Crystal record: VCrRuGa (F-43m)

The starting structure is a calculated one from the Open Quantum Materials Database.

How was it computed?
We optimised the atoms and lattice with plane-wave PBEsol in GPAW, keeping the symmetry. For comparison we relaxed it with the machine-learned potential PET-OMat-S.

Computing times, on virtual CPUs of a shared Intel Xeon server
Method | k-points | One run
PBEsol (GPAW) | 10×10×10 | 92 s on 2 CPUs
r2SCAN (VASP) | 10×10×10 | not given
OFR2 (VASP) | 10×10×10 | not given
SCAN+rVV10 (VASP) | 10×10×10 | not given
PET-OMat-S | n/a | under 1 s on 1 CPU
PBEsol+DMFT (w2dynamics) | 10×10×10 | not given
One run is the wall time to compute the 4-atom cell from scratch, at fixed geometry with those k-points, plus any analysis of its bands, orbitals and charges, which differs between methods. DMFT's k-points and times are for primitive cells, which can have fewer atoms, and one run covers its bands and all the iterations of its loop.

Bulk VCrRuGa was computed with parallel spins. At its relaxed geometry under PBEsol, one antiparallel start ends about 30 meV per magnetic atom higher, and no other order was tried.

What does the calculation predict?
Formation energy (eV/atom): PET-OMat-S gives −0.228
Volume per atom (Å³): PET-OMat-S gives 13.54
Bulk modulus (GPa): PET-OMat-S gives 172

Dynamical mean-field theory (PBEsol+DMFT in w2dynamics; U = 4.5 eV and J = 0.7 eV on Cr d; U = 4.7 eV and J = 0.62 eV on Ru d; U = 4.9 eV and J = 0.64 eV on V d) describes the paramagnet at 600 K. Such results depend on U and J. The paramagnet is a metal whose quasiparticles are damped, so its mass enhancement is rough. It has a mass enhancement of 3.1 and unscreened d moments of up to 1.9 μB.

What is known of its stability?
At 0 K, PBEsol finds no imaginary vibration at the zone centre.

Where are the atoms?
{"space_group": "F-43m (No. 216)", "abc_angstrom": [5.934, 5.934, 5.934], "angles": [90, 90, 90], "sites": [["V", "4a", 0, 0, 0], ["Cr", "4c", 0.25, 0.25, 0.25], ["Ga", "4b", 0, 0, 0.5], ["Ru", "4d", 0.25, 0.25, 0.75]]}